Relaxed structures: Cd3SSeTe

In strained Cd3SSeTe, one Te atom in 4 was replaced by Sb or Bi. All runs used one cell of 24 atoms, in which the atoms and the lattice normal to the strained plane relaxed.

Cd3SSeTe (P3m1), under -1.5% of biaxial strain in the (0001) plane (on the ordered crystal's own axes), relaxed in PBEsol (VASP):
{"group": "P3m1", "cell": {"a": 4.27, "c": 10.808}, "sites": [["Cd", "1a", 0, 0, 0.3406], ["Cd", "1b", "1/3", "2/3", 0.0115], ["Cd", "1c", "2/3", "1/3", 0.6405], ["S", "1c", "2/3", "1/3", 0.4086], ["Se", "1a", 0, 0, 0.0962], ["Te", "1b", "1/3", "2/3", 0.7526]]}

Cd3SSeTe (P3m1), under -1.5% of biaxial strain in the (0001) plane (on the ordered crystal's own axes), relaxed in r2SCAN+rVV10 (VASP):
{"group": "P3m1", "cell": {"a": 4.27, "c": 10.882}, "sites": [["Cd", "1a", 0, 0, 0.3399], ["Cd", "1b", "1/3", "2/3", 0.0105], ["Cd", "1c", "2/3", "1/3", 0.6405], ["S", "1c", "2/3", "1/3", 0.409], ["Se", "1a", 0, 0, 0.0969], ["Te", "1b", "1/3", "2/3", 0.7531]]}

Cd3SSeTe (P3m1), under -1.5% of biaxial strain in the (0001) plane (on the ordered crystal's own axes), relaxed in LDA (SIESTA):
{"group": "P3m1", "cell": {"a": 4.27, "c": 10.486}, "sites": [["Cd", "1a", 0, 0, 0.3433], ["Cd", "1b", "1/3", "2/3", 0.015], ["Cd", "1c", "2/3", "1/3", 0.641], ["S", "1c", "2/3", "1/3", 0.4052], ["Se", "1a", 0, 0, 0.0946], ["Te", "1b", "1/3", "2/3", 0.7509]]}

Sb substituting for Te in Cd3SSeTe (P3m1), under -1.5% of biaxial strain in the (0001) plane (on the ordered crystal's own axes), 1 in 4, spin-polarized, relaxed in PBEsol (VASP):
{"group": "P3m1", "cell": {"a": 8.541, "c": 10.858}, "sites": [["Cd", "1a", 0, 0, 0.0113], ["Cd", "1b", "1/3", "2/3", 0.6456], ["Cd", "1c", "2/3", "1/3", 0.3372], ["Cd", "3d", 0.0017, 0.5009, 0.0121], ["Cd", "3d", 0.1678, 0.3356, 0.341], ["Cd", "3d", 0.3237, 0.1619, 0.6367], ["S", "1b", "1/3", "2/3", 0.4137], ["S", "3d", 0.3345, 0.1672, 0.4064], ["Sb", "1a", 0, 0, 0.7585], ["Se", "1c", "2/3", "1/3", 0.094], ["Se", "3d", 0.1669, 0.3339, 0.098], ["Te", "3d", 0.5024, 0.0048, 0.7522]]}

Sb substituting for Te in Cd3SSeTe (P3m1), under -1.5% of biaxial strain in the (0001) plane (on the ordered crystal's own axes), 1 in 4, spin-polarized, relaxed in r2SCAN+rVV10 (VASP):
{"group": "P3m1", "cell": {"a": 8.541, "c": 10.928}, "sites": [["Cd", "1a", 0, 0, 0.0101], ["Cd", "1b", "1/3", "2/3", 0.6455], ["Cd", "1c", "2/3", "1/3", 0.3365], ["Cd", "3d", 0.0019, 0.5009, 0.0113], ["Cd", "3d", 0.1677, 0.3354, 0.3404], ["Cd", "3d", 0.3226, 0.1613, 0.6369], ["S", "1b", "1/3", "2/3", 0.414], ["S", "3d", 0.3346, 0.1673, 0.4069], ["Sb", "1a", 0, 0, 0.7587], ["Se", "1c", "2/3", "1/3", 0.0945], ["Se", "3d", 0.167, 0.3339, 0.0988], ["Te", "3d", 0.5025, 0.0049, 0.7526]]}

Sb substituting for Te in Cd3SSeTe (P3m1), under -1.5% of biaxial strain in the (0001) plane (on the ordered crystal's own axes), 1 in 4, spin-polarized, relaxed in LDA (SIESTA):
{"group": "P3m1", "cell": {"a": 8.541, "c": 10.534}, "sites": [["Cd", "1a", 0, 0, 0.0165], ["Cd", "1b", "1/3", "2/3", 0.6463], ["Cd", "1c", "2/3", "1/3", 0.3406], ["Cd", "3d", 0.001, 0.5005, 0.0148], ["Cd", "3d", 0.1679, 0.3357, 0.3434], ["Cd", "3d", 0.3225, 0.1612, 0.6371], ["S", "1b", "1/3", "2/3", 0.4109], ["S", "3d", 0.3342, 0.1671, 0.403], ["Sb", "1a", 0, 0, 0.7589], ["Se", "1c", "2/3", "1/3", 0.0927], ["Se", "3d", 0.1673, 0.3347, 0.0962], ["Te", "3d", 0.5025, 0.0049, 0.7502]]}

Bi substituting for Te in Cd3SSeTe (P3m1), under -1.5% of biaxial strain in the (0001) plane (on the ordered crystal's own axes), 1 in 4, spin-polarized, relaxed in PBEsol (VASP):
{"group": "P3m1", "cell": {"a": 8.541, "c": 10.912}, "sites": [["Bi", "1a", 0, 0, 0.7637], ["Cd", "1a", 0, 0, 0.0228], ["Cd", "1b", "1/3", "2/3", 0.6471], ["Cd", "1c", "2/3", "1/3", 0.3348], ["Cd", "3d", 0.0008, 0.5004, 0.0103], ["Cd", "3d", 0.1686, 0.3372, 0.3414], ["Cd", "3d", 0.3273, 0.1637, 0.6335], ["S", "1b", "1/3", "2/3", 0.416], ["S", "3d", 0.3349, 0.1674, 0.4045], ["Se", "1c", "2/3", "1/3", 0.0928], ["Se", "3d", 0.1688, 0.3375, 0.0994], ["Te", "3d", 0.5026, 0.0053, 0.7518]]}

Bi substituting for Te in Cd3SSeTe (P3m1), under -1.5% of biaxial strain in the (0001) plane (on the ordered crystal's own axes), 1 in 4, spin-polarized, relaxed in r2SCAN+rVV10 (VASP):
{"group": "P3m1", "cell": {"a": 8.541, "c": 10.996}, "sites": [["Bi", "1a", 0, 0, 0.7652], ["Cd", "1a", 0, 0, 0.0235], ["Cd", "1b", "1/3", "2/3", 0.6469], ["Cd", "1c", "2/3", "1/3", 0.3344], ["Cd", "3d", 0.0006, 0.5003, 0.0094], ["Cd", "3d", 0.1687, 0.3374, 0.3408], ["Cd", "3d", 0.3256, 0.1628, 0.6329], ["S", "1b", "1/3", "2/3", 0.4167], ["S", "3d", 0.3347, 0.1674, 0.4047], ["Se", "1c", "2/3", "1/3", 0.0936], ["Se", "3d", 0.1691, 0.3381, 0.1001], ["Te", "3d", 0.5029, 0.0058, 0.7521]]}

Bi substituting for Te in Cd3SSeTe (P3m1), under -1.5% of biaxial strain in the (0001) plane (on the ordered crystal's own axes), 1 in 4, spin-polarized, relaxed in LDA (SIESTA):
{"group": "P3m1", "cell": {"a": 8.541, "c": 10.588}, "sites": [["Bi", "1a", 0, 0, 0.7638], ["Cd", "1a", 0, 0, 0.0278], ["Cd", "1b", "1/3", "2/3", 0.647], ["Cd", "1c", "2/3", "1/3", 0.3376], ["Cd", "3d", 0.0004, 0.5002, 0.0132], ["Cd", "3d", 0.1685, 0.337, 0.344], ["Cd", "3d", 0.3272, 0.1636, 0.634], ["S", "1b", "1/3", "2/3", 0.4127], ["S", "3d", 0.3348, 0.1674, 0.4011], ["Se", "1c", "2/3", "1/3", 0.0911], ["Se", "3d", 0.1689, 0.3378, 0.0977], ["Te", "3d", 0.5024, 0.0047, 0.75]]}
